Relaxed structures: BaHfSe3

One point defect at a time was put into BaHfSe3: Hf vacancy; H interstitial. The perfect cell has 30 atoms. Its lattice was held, and the atoms relaxed.

BaHfSe3 (Cmcm), relaxed in r2SCAN:
{"group": "Cmcm", "cell": {"a": 5.195, "b": 21.764, "c": 5.249}, "sites": [["Ba", "4c", 0, 0.1603, 0.25], ["Hf", "4c", 0, 0.4275, 0.25], ["Se", "4c", 0, 0.0659, 0.75], ["Se", "4c", 0, 0.3104, 0.25], ["Se", "4c", 0, 0.4417, 0.75]]}

A neutral H interstitial in BaHfSe3 (Cmcm), 30-atom cell, relaxed in r2SCAN:
31
Lattice="-5.1953 0 5.249 10.3906 0 5.249 -2.5977 10.8818 -5.249" pbc="T T T"
Se -2.637 9.331 -1.402
Hf -0.043 9.254 -1.351
Se 2.553 9.426 -1.38
Se 0.021 6.692 -1.248
H 1.295 4.581 1.064
Hf 2.522 1.283 1.234
Se -0.032 1.552 1.176
Se 2.684 4.084 1.224
Se -5.22 9.498 1.238
Se -0.111 9.617 1.241
Se 5.203 9.578 1.22
Se -2.758 4.074 1.278
Ba -2.602 7.339 1.264
Ba 2.567 7.492 1.256
Ba -5.281 3.412 3.684
Ba -0.07 3.428 3.836
Se -0.004 6.723 3.792
Se 5.084 6.712 3.804
Hf -0.039 9.3 3.849
Hf 5.159 9.268 3.825
Se -2.611 1.228 3.856
Se 2.498 1.235 3.86
Se 7.726 1.256 3.855
Se 2.559 9.465 3.855
Ba 5.164 3.453 4.039
Ba 2.541 7.353 6.422
Se 5.136 1.274 6.477
Hf 2.552 1.532 6.484
Hf 7.718 1.506 6.477
Se -0.106 1.649 6.535
Se 2.69 4.093 6.46

A neutral H interstitial in BaHfSe3 (Cmcm), 30-atom cell, relaxed in PBEsol:
31
Lattice="-5.147 0 5.1985 10.294 0 5.1985 -2.5735 10.7012 -5.1985" pbc="T T T"
Se -2.612 9.142 -1.401
Se 2.53 9.309 -1.35
Hf -0.038 9.081 -1.333
Se 0.065 6.541 -1.15
H 1.287 4.555 0.97
Hf 2.499 1.261 1.222
Se -0.036 1.496 1.156
Se 2.679 4.019 1.185
Se -5.155 9.295 1.232
Se 5.155 9.395 1.21
Se -0.129 9.461 1.231
Se -2.76 4.027 1.297
Ba -2.552 7.232 1.279
Ba 2.524 7.383 1.266
Ba -5.212 3.323 3.645
Se 0.023 6.598 3.726
Se -2.574 1.207 3.819
Se 2.461 1.225 3.824
Se 7.643 1.268 3.82
Ba -0.081 3.36 3.78
Se 4.953 6.568 3.765
Hf 5.106 9.101 3.793
Hf -0.038 9.159 3.814
Se 2.532 9.388 3.808
Ba 5.096 3.37 4.025
Ba 2.515 7.26 6.299
Se 5.085 1.191 6.421
Hf 2.529 1.525 6.423
Hf 7.642 1.48 6.415
Se 2.716 4.062 6.402
Se -0.103 1.637 6.479
